Computed properties of RbPdO6Br (P312)

RbPdO6Br was built from CsPdO6I (P312) by replacing I by Br, then replacing Cs by Rb.

Method
Structure relaxed by r2SCAN in our DFT code. Also run on that structure: G0W0@HSE06 (VASP). Relaxed separately: PBEsol (VASP) and the machine-learned potential SevenNet-0+D3(BJ).

Computing times, on virtual CPUs of a shared AMD EPYC server
Method | k-points | One run
r2SCAN (our DFT code) | 6×6×4 | 29 s on 1 CPU
PBEsol (VASP) | 6×6×4 | not given
r2SCAN+D3(BJ)-ATM (our DFT code) | 6×6×4 | 58 s on 1 CPU
mBEEF (VASP) | 6×6×4 | not given
HSE06 (VASP) | 3×3×2 | not given
DD-RSH-CAM (our DFT code) | 3×3×2 | 37 s on 1 CPU
G0W0@HSE06 (VASP) | 3×3×3 | not given
evGW0@PBEsol (VASP) | 3×3×3 | not given
SevenNet-0+D3(BJ) | n/a | under 1 s on 1 CPU
PBEsol+DMFT (w2dynamics) | 8×8×6 | not given
One run is the wall time to compute the 9-atom cell from scratch, at fixed geometry with those k-points, plus any analysis of its bands, orbitals and charges, which differs between methods. One run of DD-RSH-CAM (our DFT code) leaves out the run for its permittivity. DMFT's k-points and times are for primitive cells, which can have fewer atoms, and one run covers its bands and all the iterations of its loop.

The G0W0@HSE06 gap is rough, as its basis and k-mesh aren't fully converged. The formation energy's elemental references include the Br2 molecule.

Structure
Trigonal, P312 (No. 149), with a = 5.001 Å, c = 6.400 Å
O 6l (0.6448, 0.0274, 0.338)
Pd 1d (1/3, 2/3, 1/2)
Br 1f (2/3, 1/3, 1/2)
Rb 1a (0, 0, 0)

Rb has 6 O at 2.84 Å; Pd has 6 O at 1.99 Å; Br has 6 O at 1.81 Å.

Properties
Property | r2SCAN | G0W0@HSE06 | PBEsol | SevenNet-0+D3(BJ)
Band gap (eV) | 1.94 | 4.08 | 1.42 | n/a
Formation energy (eV/atom) | −0.317 | n/a | −0.426 | −0.325
Volume per atom (Å³) | 15.40 | n/a | 15.33 | 16.08
Mean static permittivity | 8.2 | n/a | 8.6 | n/a
Bulk modulus (GPa) | n/a | n/a | 58 | 50
Harmonic-mean electron mass (m_e) | 1.920 | n/a | 1.905 | n/a
Long-wavelength refractive index | 2.10 | n/a | 2.25 | n/a
Shear modulus (GPa) | n/a | n/a | 27 | 21

In r2SCAN the gap is direct; the valence edge is mainly O p; the conduction edge is mainly O p and Pd d. The self-consistent evGW0@PBEsol in the program VASP gives a band gap of 3.41 eV. LDA in our DFT code disagrees on the formation energy, giving −0.628 eV/atom. Dynamical mean-field theory (PBEsol+DMFT in w2dynamics; U = 5.2 eV and J = 0.7 eV on Pd d; a static U of 3 eV on Br p and 8 eV on O p) describes the paramagnet at 600 K. Such results depend on U and J, and a gap is typically 0.6 eV off. The paramagnet is an insulator, whose states are 36% Pd d just below the gap and 46% just above. It has a gap of about 2.6 eV and no large unscreened d moment.

Stability
At 0 K, r2SCAN finds no imaginary vibration at the zone centre.